Magnetic moments of CsFeS2O8 (P-3m1)

The starting structure is that of RbGaS2O8 (P321), with Ga replaced by Fe, and Rb replaced by Cs.

Method
VASP relaxed the atoms and the lattice in PBE+U, with PBE PAW potentials (O, S, Fe_pv, Cs_sv), a 520 eV cutoff, Gaussian smearing of 0.05 eV, U = 5.3 eV on Fe d and 5×3×3 k-points along the computed cell's own vectors. r2SCAN was run once at that geometry, with no U, from the same starting spins. The spins are collinear and spin–orbit coupling is left out, so no moment has an orbital part. An atom's moment is the part within a sphere round it, so the atoms' moments needn't add up to the cell's. In a test, such moments on V to Ni lay typically 0.2 to 0.4 μB from measured ordered moments. In a test, a search of spin orders like the one below ended with antiparallel spins for three in four known antiferromagnets, and with parallel ones for seven in eight ferromagnets.

Computing times, on virtual CPUs of a shared Intel Xeon server
Method | k-points | Work | Runs | Total CPU time
PBE+U (VASP) | 5×3×3 | 1 cell of 24 atoms, relaxed | 7 | 98 min
r2SCAN (VASP) | 5×3×3 | 1 cell of 24 atoms, fixed geometry | 1 | 51 min
A total includes any relaxation, mostly from another method's geometry, and further runs for band edges, spin states, other properties or references, whose cells and meshes can differ.

A machine-learned potential finds that the relaxed structure, once disturbed, distorts and gains about 17 meV per atom or more. The PBE+U formation energy is against the pure elements, each relaxed by the same method but with no U on Fe. It includes the fitted corrections of Wang et al. (2021) that the Materials Project uses: −0.687 eV for each O and −2.256 eV for each Fe. In a test on known compounds, such values lay typically 0.05 eV per atom from measured enthalpies, and over 0.18 in one case of ten. It doesn't show whether the crystal is stable against other compounds.

Structure
The crystal is trigonal (P-3m1). Its 24-atom cell in POSCAR format:
CsFeS2O8
1.0
-5.1991 0 0
0 0 -8.7331
0 -9.0052 0
O S Fe Cs
16 4 2 2
Direct
0 0.8609 0.8226
0.7661 0.8609 0.5887
0.7339 0.1391 0.9113
0.2339 0.8609 0.5887
0.5 0.1391 0.6774
0.2661 0.1391 0.9113
0 0.6365 0.6667
0.5 0.3635 0.8333
0.5 0.8609 0.3226
0.2661 0.8609 0.0887
0.2339 0.1391 0.4113
0.7339 0.8609 0.0887
0 0.1391 0.1774
0.7661 0.1391 0.4113
0.5 0.6365 0.1667
0 0.3635 0.3333
0 0.804 0.6667
0.5 0.196 0.8333
0.5 0.804 0.1667
0 0.196 0.3333
0 0 0
0.5 0 0.5
0 0.5 0
0.5 0.5 0.5

Spin moments in μB, in the same order of atoms:
PBE+U: 0.05 −0.06 0.06 −0.06 −0.05 0.06 −0.01 0.01 −0.05 0.06 −0.06 0.06 0.05 −0.06 0.01 −0.01 0.00 0.00 0.00 0.00 4.37 −4.37 0.00 0.00
r2SCAN: 0.07 −0.08 0.08 −0.08 −0.07 0.08 −0.01 0.01 −0.07 0.08 −0.08 0.08 0.07 −0.08 0.01 −0.01 −0.01 0.01 0.01 −0.01 4.21 −4.21 0.00 0.00

Results
Property | Method and value
Net spin moment of the 24-atom cell | PBE+U gives 0.00 μB, r2SCAN gives 0.00 μB
Formation energy | PBE+U gives −1.990 eV/atom
Volume | PBE+U gives 17.04 Å³ per atom

In PBE+U the state given has antiparallel spins that cancel, and a gap at the computed k-points. Its spins started with sizes of 5 μB on Fe. The cell was doubled to hold this order. The crystal was first relaxed from a start with parallel spins, and two other patterns of signs were then tried at that geometry. The lower lay 11 meV per atom of Fe below the first state, so it was relaxed in its turn and is the one given. The first had parallel spins, with a net moment of 10.00 μB for this cell. An order that wasn't tried may lie lower. The relaxation kept the symmetry of the atoms and their starting spins. Any distortions of under 0.02 Å were then averaged out. The crystal started in the space group P321 and ended in P-3m1. That change may belong to this one state at 0 K, and need not be seen in a sample.